Relaxed structures: SiGe7

A uniaxial stress strained SiGe7 along [010]. Positive strain is tensile. Indices refer to the conventional cell of the ordered crystal (Amm2). On the cubic axes of the simpler crystal in which Ge and Si aren't told apart, [010] is of the type <110>. The atoms and the rest of the lattice relaxed, so that the only stress is the imposed one.

SiGe7 (Amm2), relaxed in LDA (SIESTA):
{"group": "Amm2", "cell": {"a": 3.989, "b": 7.968, "c": 11.241}, "sites": [["Ge", "2a", 0, 0, 0.0001], ["Ge", "2a", 0, 0, 0.4967], ["Ge", "2b", 0.5, 0, 0.875], ["Ge", "4d", 0, 0.2498, 0.6251], ["Ge", "4e", 0.5, 0.2467, 0.2515], ["Si", "2b", 0.5, 0, 0.375]]}

SiGe7 (Amm2), -1% uniaxial strain along [010], relaxed in PBE (GPAW):
{"group": "Amm2", "cell": {"a": 4.057, "b": 8.028, "c": 11.47}, "sites": [["Ge", "2a", 0, 0, 0.4963], ["Ge", "2a", 0, 0, 0.9998], ["Ge", "2b", 0.5, 0, 0.8755], ["Ge", "4d", 0, 0.2499, 0.6254], ["Ge", "4e", 0.5, 0.2468, 0.2512], ["Si", "2b", 0.5, 0, 0.3752]]}

SiGe7 (Amm2), -1% uniaxial strain along [010], relaxed in r2SCAN (GPAW):
{"group": "Amm2", "cell": {"a": 3.999, "b": 7.91, "c": 11.32}, "sites": [["Ge", "2a", 0, 0, 0.4968], ["Ge", "2a", 0, 0, 0.9999], ["Ge", "2b", 0.5, 0, 0.8754], ["Ge", "4d", 0, 0.2498, 0.6253], ["Ge", "4e", 0.5, 0.2472, 0.251], ["Si", "2b", 0.5, 0, 0.3752]]}

SiGe7 (Amm2), +1% uniaxial strain along [010], relaxed in PBE (GPAW):
{"group": "Amm2", "cell": {"a": 4.054, "b": 8.19, "c": 11.391}, "sites": [["Ge", "2a", 0, 0, 0.0006], ["Ge", "2a", 0, 0, 0.4971], ["Ge", "2b", 0.5, 0, 0.8747], ["Ge", "4d", 0, 0.25, 0.1246], ["Ge", "4e", 0.5, 0.2467, 0.252], ["Si", "2b", 0.5, 0, 0.3745]]}

SiGe7 (Amm2), +1% uniaxial strain along [010], relaxed in r2SCAN (GPAW):
{"group": "Amm2", "cell": {"a": 3.997, "b": 8.07, "c": 11.241}, "sites": [["Ge", "2a", 0, 0, 0.0004], ["Ge", "2a", 0, 0, 0.4976], ["Ge", "2b", 0.5, 0, 0.8746], ["Ge", "4d", 0, 0.25, 0.1247], ["Ge", "4e", 0.5, 0.2471, 0.2517], ["Si", "2b", 0.5, 0, 0.3747]]}

SiGe7 (Amm2), +2% uniaxial strain along [010], relaxed in PBE (GPAW):
{"group": "Amm2", "cell": {"a": 4.051, "b": 8.271, "c": 11.358}, "sites": [["Ge", "2a", 0, 0, 0.001], ["Ge", "2a", 0, 0, 0.4975], ["Ge", "2b", 0.5, 0, 0.8742], ["Ge", "4d", 0, 0.2499, 0.1242], ["Ge", "4e", 0.5, 0.2466, 0.2524], ["Si", "2b", 0.5, 0, 0.3742]]}

SiGe7 (Amm2), +2% uniaxial strain along [010], relaxed in r2SCAN (GPAW):
{"group": "Amm2", "cell": {"a": 3.996, "b": 8.15, "c": 11.202}, "sites": [["Ge", "2a", 0, 0, 0.0006], ["Ge", "2a", 0, 0, 0.4979], ["Ge", "2b", 0.5, 0, 0.8743], ["Ge", "4d", 0, 0.2499, 0.1244], ["Ge", "4e", 0.5, 0.2471, 0.252], ["Si", "2b", 0.5, 0, 0.3745]]}

SiGe7 (Amm2), +2% uniaxial strain along [010], relaxed in LDA (SIESTA):
{"group": "Amm2", "cell": {"a": 3.985, "b": 8.128, "c": 11.164}, "sites": [["Ge", "2a", 0, 0, 0.0009], ["Ge", "2a", 0, 0, 0.4976], ["Ge", "2b", 0.5, 0, 0.874], ["Ge", "4d", 0, 0.25, 0.6242], ["Ge", "4e", 0.5, 0.2466, 0.2523], ["Si", "2b", 0.5, 0, 0.3743]]}

SiGe7 (Amm2), +2% uniaxial strain along [010], other dimensions held, relaxed in PBE (GPAW):
{"group": "Amm2", "cell": {"a": 4.055, "b": 8.271, "c": 11.43}, "sites": [["Ge", "2a", 0, 0, 0.0009], ["Ge", "2a", 0, 0, 0.4974], ["Ge", "2b", 0.5, 0, 0.8743], ["Ge", "4d", 0, 0.2499, 0.1243], ["Ge", "4e", 0.5, 0.2466, 0.2523], ["Si", "2b", 0.5, 0, 0.3742]]}

SiGe7 (Amm2), +2% uniaxial strain along [010], other dimensions held, relaxed in r2SCAN (GPAW):
{"group": "Amm2", "cell": {"a": 3.998, "b": 8.15, "c": 11.281}, "sites": [["Ge", "2a", 0, 0, 0.0006], ["Ge", "2a", 0, 0, 0.4979], ["Ge", "2b", 0.5, 0, 0.8743], ["Ge", "4d", 0, 0.2499, 0.1244], ["Ge", "4e", 0.5, 0.2471, 0.2519], ["Si", "2b", 0.5, 0, 0.3745]]}
